Magnetic moments of YFe3Ga2 (P6/mmm)

The starting structure is that of YNi3Ga2 (P6/mmm), with Ni replaced by Fe.

VASP relaxed the atoms and the lattice in PBE, with PBE PAW potentials (Fe_pv, Ga_d, Y_sv), a 520 eV cutoff, Gaussian smearing of 0.1 eV and 4×4×7 k-points along the computed cell's own vectors. The spins are collinear and spin–orbit coupling is left out, so no moment has an orbital part. An atom's moment is the part within a sphere round it, so the atoms' moments needn't add up to the cell's. In a test, such moments on V to Ni lay typically 0.2 to 0.4 μB from measured ordered moments. In a test, a search of spin orders like the one below ended with antiparallel spins for three in four known antiferromagnets, and with parallel ones for seven in eight ferromagnets.

Computing times, on virtual CPUs of a shared Intel Xeon server
Method | k-points | Work | Runs | Total CPU time
PBE (VASP) | 4×4×7 | 1 cell of 18 atoms, relaxed | 4 | 4.1 h
A total includes any relaxation, mostly from another method's geometry, and further runs for band edges, spin states, other properties or references, whose cells and meshes can differ.

The PBE formation energy is against the pure elements, each relaxed by the same method, and has no fitted corrections. In a test on known compounds, such values lay typically 0.05 eV per atom from measured enthalpies, and over 0.18 in one case of ten. It doesn't show whether the crystal is stable against other compounds.

Net spin moment of the 18-atom cell: PBE gives 15.74 μB
Formation energy: PBE gives −0.248 eV/atom
Volume: PBE gives 15.51 Å³ per atom

In PBE the state given has parallel spins, and no gap or one of under 0.1 eV. Its spins started with sizes of 3 μB on Fe. The crystal was first relaxed from a start with parallel spins, and two other patterns of signs were then tried at that geometry. The first state is the one given. The nearest other had antiparallel spins that don't cancel, with a net moment of 4.78 μB for this cell, and lay 198 meV per atom of Fe above it. An order that wasn't tried may lie lower. The relaxation kept the symmetry of the atoms and their starting spins. Any distortions of under 0.02 Å were then averaged out.

The crystal is hexagonal (P6/mmm). Its 18-atom cell in JSON:
{"lattice_angstrom": [[8.899, 0.0, 0.0], [-4.4495, 7.7067, 0.0], [0.0, 0.0, 4.0697]], "species": ["Fe", "Fe", "Fe", "Fe", "Fe", "Fe", "Fe", "Fe", "Fe", "Ga", "Ga", "Ga", "Ga", "Ga", "Ga", "Y", "Y", "Y"], "fractional": [[0.1816, 0.3632, 0.0], [0.8184, 0.6368, 0.0], [0.1816, 0.8184, 0.0], [0.6368, 0.8184, 0.0], [0.3632, 0.1816, 0.0], [0.8184, 0.1816, 0.0], [0.5, 0.0, 0.0], [0.0, 0.5, 0.0], [0.5, 0.5, 0.0], [0.3156, 0.3156, 0.5], [0.6844, 0.0, 0.5], [0.6844, 0.6844, 0.5], [0.0, 0.3156, 0.5], [0.0, 0.6844, 0.5], [0.3156, 0.0, 0.5], [0.0, 0.0, 0.0], [0.3333, 0.6667, 0.5], [0.6667, 0.3333, 0.5]]}

Spin moments in μB, in the same order of atoms:
PBE: 1.89 1.89 1.89 1.89 1.89 1.89 2.05 2.05 2.05 −0.08 −0.08 −0.08 −0.08 −0.08 −0.08 −0.23 −0.28 −0.28